Relaxed structures: Ta2Cr3C2N3

Biaxial strain was applied to Ta2Cr3C2N3 in the (0001) plane. Positive strain is tensile. The atoms and the rest of the lattice relaxed, so that the only stress is the imposed one.

Ta2Cr3C2N3 (P3m1), relaxed in SCAN+rVV10 (VASP):
{"group": "P3m1", "cell": {"a": 2.809, "c": 13.542}, "sites": [["C", "1a", 0, 0, 0.1157], ["C", "1a", 0, 0, 0.7085], ["Cr", "1b", "1/3", "2/3", 0.2063], ["Cr", "1b", "1/3", "2/3", 0.3933], ["Cr", "1b", "1/3", "2/3", 0.799], ["N", "1a", 0, 0, 0.3005], ["N", "1a", 0, 0, 0.4854], ["N", "1a", 0, 0, 0.893], ["Ta", "1b", "1/3", "2/3", 0.0025], ["Ta", "1b", "1/3", "2/3", 0.5958]]}

Ta2Cr3C2N3 (P3m1), -0.75% biaxial strain in the (0001) plane, relaxed in r2SCAN (VASP):
{"group": "P3m1", "cell": {"a": 2.803, "c": 13.616}, "sites": [["C", "1a", 0, 0, 0.1163], ["C", "1a", 0, 0, 0.7088], ["Cr", "1b", "1/3", "2/3", 0.2066], ["Cr", "1b", "1/3", "2/3", 0.3932], ["Cr", "1b", "1/3", "2/3", 0.7991], ["N", "1a", 0, 0, 0.3005], ["N", "1a", 0, 0, 0.4849], ["N", "1a", 0, 0, 0.8927], ["Ta", "1b", "1/3", "2/3", 0.0024], ["Ta", "1b", "1/3", "2/3", 0.5956]]}

Ta2Cr3C2N3 (P3m1), -0.75% biaxial strain in the (0001) plane, relaxed in PBEsol (VASP):
{"group": "P3m1", "cell": {"a": 2.781, "c": 13.559}, "sites": [["C", "1a", 0, 0, 0.1165], ["C", "1a", 0, 0, 0.7089], ["Cr", "1b", "1/3", "2/3", 0.2071], ["Cr", "1b", "1/3", "2/3", 0.3933], ["Cr", "1b", "1/3", "2/3", 0.7995], ["N", "1a", 0, 0, 0.3001], ["N", "1a", 0, 0, 0.4843], ["N", "1a", 0, 0, 0.8921], ["Ta", "1b", "1/3", "2/3", 0.0026], ["Ta", "1b", "1/3", "2/3", 0.5956]]}

Ta2Cr3C2N3 (P3m1), -0.75% biaxial strain in the (0001) plane, relaxed in SCAN+rVV10 (VASP):
{"group": "P3m1", "cell": {"a": 2.788, "c": 13.586}, "sites": [["C", "1a", 0, 0, 0.116], ["C", "1a", 0, 0, 0.7087], ["Cr", "1b", "1/3", "2/3", 0.2064], ["Cr", "1b", "1/3", "2/3", 0.3933], ["Cr", "1b", "1/3", "2/3", 0.7991], ["N", "1a", 0, 0, 0.3005], ["N", "1a", 0, 0, 0.485], ["N", "1a", 0, 0, 0.8927], ["Ta", "1b", "1/3", "2/3", 0.0025], ["Ta", "1b", "1/3", "2/3", 0.5958]]}

Ta2Cr3C2N3 (P3m1), -1.5% biaxial strain in the (0001) plane, relaxed in r2SCAN (VASP):
{"group": "P3m1", "cell": {"a": 2.782, "c": 13.66}, "sites": [["C", "1a", 0, 0, 0.1166], ["C", "1a", 0, 0, 0.709], ["Cr", "1b", "1/3", "2/3", 0.2066], ["Cr", "1b", "1/3", "2/3", 0.3932], ["Cr", "1b", "1/3", "2/3", 0.7991], ["N", "1a", 0, 0, 0.3005], ["N", "1a", 0, 0, 0.4846], ["N", "1a", 0, 0, 0.8924], ["Ta", "1b", "1/3", "2/3", 0.0024], ["Ta", "1b", "1/3", "2/3", 0.5956]]}

Ta2Cr3C2N3 (P3m1), -1.5% biaxial strain in the (0001) plane, relaxed in PBEsol (VASP):
{"group": "P3m1", "cell": {"a": 2.76, "c": 13.604}, "sites": [["C", "1a", 0, 0, 0.1169], ["C", "1a", 0, 0, 0.7091], ["Cr", "1b", "1/3", "2/3", 0.2072], ["Cr", "1b", "1/3", "2/3", 0.3932], ["Cr", "1b", "1/3", "2/3", 0.7995], ["N", "1a", 0, 0, 0.3001], ["N", "1a", 0, 0, 0.4839], ["N", "1a", 0, 0, 0.8919], ["Ta", "1b", "1/3", "2/3", 0.0026], ["Ta", "1b", "1/3", "2/3", 0.5956]]}

Ta2Cr3C2N3 (P3m1), -1.5% biaxial strain in the (0001) plane, relaxed in SCAN+rVV10 (VASP):
{"group": "P3m1", "cell": {"a": 2.766, "c": 13.633}, "sites": [["C", "1a", 0, 0, 0.1163], ["C", "1a", 0, 0, 0.7089], ["Cr", "1b", "1/3", "2/3", 0.2065], ["Cr", "1b", "1/3", "2/3", 0.3933], ["Cr", "1b", "1/3", "2/3", 0.7991], ["N", "1a", 0, 0, 0.3005], ["N", "1a", 0, 0, 0.4847], ["N", "1a", 0, 0, 0.8925], ["Ta", "1b", "1/3", "2/3", 0.0025], ["Ta", "1b", "1/3", "2/3", 0.5957]]}

Ta2Cr3C2N3 (P3m1), -2.25% biaxial strain in the (0001) plane, relaxed in r2SCAN (VASP):
{"group": "P3m1", "cell": {"a": 2.761, "c": 13.707}, "sites": [["C", "1a", 0, 0, 0.1168], ["C", "1a", 0, 0, 0.7092], ["Cr", "1b", "1/3", "2/3", 0.2067], ["Cr", "1b", "1/3", "2/3", 0.3931], ["Cr", "1b", "1/3", "2/3", 0.7992], ["N", "1a", 0, 0, 0.3005], ["N", "1a", 0, 0, 0.4843], ["N", "1a", 0, 0, 0.8922], ["Ta", "1b", "1/3", "2/3", 0.0024], ["Ta", "1b", "1/3", "2/3", 0.5955]]}

Ta2Cr3C2N3 (P3m1), -2.25% biaxial strain in the (0001) plane, relaxed in PBEsol (VASP):
{"group": "P3m1", "cell": {"a": 2.739, "c": 13.653}, "sites": [["C", "1a", 0, 0, 0.1172], ["C", "1a", 0, 0, 0.7094], ["Cr", "1b", "1/3", "2/3", 0.2073], ["Cr", "1b", "1/3", "2/3", 0.3932], ["Cr", "1b", "1/3", "2/3", 0.7996], ["N", "1a", 0, 0, 0.3001], ["N", "1a", 0, 0, 0.4835], ["N", "1a", 0, 0, 0.8916], ["Ta", "1b", "1/3", "2/3", 0.0026], ["Ta", "1b", "1/3", "2/3", 0.5955]]}

Ta2Cr3C2N3 (P3m1), -2.25% biaxial strain in the (0001) plane, relaxed in SCAN+rVV10 (VASP):
{"group": "P3m1", "cell": {"a": 2.745, "c": 13.681}, "sites": [["C", "1a", 0, 0, 0.1166], ["C", "1a", 0, 0, 0.7091], ["Cr", "1b", "1/3", "2/3", 0.2066], ["Cr", "1b", "1/3", "2/3", 0.3932], ["Cr", "1b", "1/3", "2/3", 0.7992], ["N", "1a", 0, 0, 0.3005], ["N", "1a", 0, 0, 0.4843], ["N", "1a", 0, 0, 0.8923], ["Ta", "1b", "1/3", "2/3", 0.0025], ["Ta", "1b", "1/3", "2/3", 0.5957]]}

Ta2Cr3C2N3 (P3m1), -2.25% biaxial strain in the (0001) plane, other dimensions held, relaxed in r2SCAN (VASP):
{"group": "P3m1", "cell": {"a": 2.761, "c": 13.573}, "sites": [["C", "1a", 0, 0, 0.1167], ["C", "1a", 0, 0, 0.7091], ["Cr", "1b", "1/3", "2/3", 0.2068], ["Cr", "1b", "1/3", "2/3", 0.3931], ["Cr", "1b", "1/3", "2/3", 0.7992], ["N", "1a", 0, 0, 0.3004], ["N", "1a", 0, 0, 0.4844], ["N", "1a", 0, 0, 0.8923], ["Ta", "1b", "1/3", "2/3", 0.0025], ["Ta", "1b", "1/3", "2/3", 0.5956]]}

Ta2Cr3C2N3 (P3m1), -2.25% biaxial strain in the (0001) plane, other dimensions held, relaxed in PBEsol (VASP):
{"group": "P3m1", "cell": {"a": 2.739, "c": 13.515}, "sites": [["C", "1a", 0, 0, 0.117], ["C", "1a", 0, 0, 0.7092], ["Cr", "1b", "1/3", "2/3", 0.2073], ["Cr", "1b", "1/3", "2/3", 0.3932], ["Cr", "1b", "1/3", "2/3", 0.7996], ["N", "1a", 0, 0, 0.3001], ["N", "1a", 0, 0, 0.4837], ["N", "1a", 0, 0, 0.8917], ["Ta", "1b", "1/3", "2/3", 0.0027], ["Ta", "1b", "1/3", "2/3", 0.5955]]}

Ta2Cr3C2N3 (P3m1), -2.25% biaxial strain in the (0001) plane, other dimensions held, relaxed in SCAN+rVV10 (VASP):
{"group": "P3m1", "cell": {"a": 2.745, "c": 13.542}, "sites": [["C", "1a", 0, 0, 0.1164], ["C", "1a", 0, 0, 0.7089], ["Cr", "1b", "1/3", "2/3", 0.2067], ["Cr", "1b", "1/3", "2/3", 0.3932], ["Cr", "1b", "1/3", "2/3", 0.7992], ["N", "1a", 0, 0, 0.3005], ["N", "1a", 0, 0, 0.4845], ["N", "1a", 0, 0, 0.8923], ["Ta", "1b", "1/3", "2/3", 0.0025], ["Ta", "1b", "1/3", "2/3", 0.5957]]}
